Relaxed structures: Mn3SnC

In Mn3SnC, one C atom in 7 was replaced by B, N or Cl. All runs used one cell of 35 atoms, in which the atoms and the lattice relaxed.

Mn3SnC (Pm-3m), spin-polarized, relaxed in PBEsol:
{"group": "Pm-3m", "cell": {"a": 3.84}, "sites": [["C", "1b", 0.5, 0.5, 0.5], ["Mn", "3c", 0, 0.5, 0.5], ["Sn", "1a", 0, 0, 0]]}

Mn3SnC (Pm-3m), spin-polarized, relaxed in r2SCAN (doubtful):
{"group": "Pm-3m", "cell": {"a": 4.136}, "sites": [["C", "1b", 0.5, 0.5, 0.5], ["Mn", "3c", 0, 0.5, 0.5], ["Sn", "1a", 0, 0, 0]]}

B substituting for C in Mn3SnC (Pm-3m), 1 in 7, spin-polarized, relaxed in PBEsol:
{"group": "R-3", "cell": {"a": 14.405, "c": 6.67}, "sites": [["B", "3a", 0, 0, 0], ["C", "18f", 0.0482, 0.809, 0.6647], ["Mn", "9d", 0, 0.5, 0.5], ["Mn", "18f", 0.0236, 0.4041, 0.8348], ["Mn", "18f", 0.0243, 0.9023, 0.828], ["Mn", "18f", 0.0718, 0.2153, 0.4998], ["Sn", "3b", 0, 0, 0.5], ["Sn", "18f", 0.0473, 0.8108, 0.1653]]}

B substituting for C in Mn3SnC (Pm-3m), 1 in 7, spin-polarized, relaxed in r2SCAN (doubtful):
{"group": "R-3", "cell": {"a": 15.468, "c": 7.156}, "sites": [["B", "3a", 0, 0, 0], ["C", "18f", 0.0483, 0.8089, 0.6641], ["Mn", "9d", 0, 0.5, 0.5], ["Mn", "18f", 0.0237, 0.404, 0.8358], ["Mn", "18f", 0.0242, 0.9036, 0.8301], ["Mn", "18f", 0.0717, 0.2155, 0.4998], ["Sn", "3b", 0, 0, 0.5], ["Sn", "18f", 0.0474, 0.8107, 0.1652]]}

N substituting for C in Mn3SnC (Pm-3m), 1 in 7, spin-polarized, relaxed in PBEsol:
{"group": "R-3", "cell": {"a": 14.35, "c": 6.646}, "sites": [["C", "18f", 0.0474, 0.8098, 0.6674], ["Mn", "9d", 0, 0.5, 0.5], ["Mn", "18f", 0.0236, 0.9057, 0.8355], ["Mn", "18f", 0.024, 0.4052, 0.8325], ["Mn", "18f", 0.0713, 0.2138, 0.5001], ["N", "3a", 0, 0, 0], ["Sn", "3b", 0, 0, 0.5], ["Sn", "18f", 0.0478, 0.8088, 0.1674]]}

N substituting for C in Mn3SnC (Pm-3m), 1 in 7, spin-polarized, relaxed in r2SCAN (doubtful):
{"group": "R-3", "cell": {"a": 15.525, "c": 7.188}, "sites": [["C", "18f", 0.0472, 0.8098, 0.668], ["Mn", "9d", 0, 0.5, 0.5], ["Mn", "18f", 0.0233, 0.4047, 0.833], ["Mn", "18f", 0.0239, 0.9041, 0.8324], ["Mn", "18f", 0.0716, 0.2146, 0.5], ["N", "3a", 0, 0, 0], ["Sn", "3b", 0, 0, 0.5], ["Sn", "18f", 0.0477, 0.8088, 0.1674]]}

Cl substituting for C in Mn3SnC (Pm-3m), 1 in 7, spin-polarized, relaxed in PBEsol:
{"group": "R-3", "cell": {"a": 14.497, "c": 6.702}, "sites": [["C", "18f", 0.0501, 0.8072, 0.6584], ["Cl", "3a", 0, 0, 0], ["Mn", "9d", 0, 0.5, 0.5], ["Mn", "18f", 0.0255, 0.8989, 0.823], ["Mn", "18f", 0.0257, 0.4049, 0.8367], ["Mn", "18f", 0.0708, 0.2149, 0.4997], ["Sn", "3b", 0, 0, 0.5], ["Sn", "18f", 0.0479, 0.8085, 0.1673]]}

Cl substituting for C in Mn3SnC (Pm-3m), 1 in 7, spin-polarized, relaxed in r2SCAN (doubtful):
{"group": "R-3", "cell": {"a": 15.738, "c": 7.324}, "sites": [["C", "18f", 0.0512, 0.8052, 0.6525], ["Cl", "3a", 0, 0, 0], ["Mn", "9d", 0, 0.5, 0.5], ["Mn", "18f", 0.0233, 0.4012, 0.8473], ["Mn", "18f", 0.0276, 0.8931, 0.8084], ["Mn", "18f", 0.0729, 0.2202, 0.4992], ["Sn", "3b", 0, 0, 0.5], ["Sn", "18f", 0.0474, 0.8115, 0.1631]]}
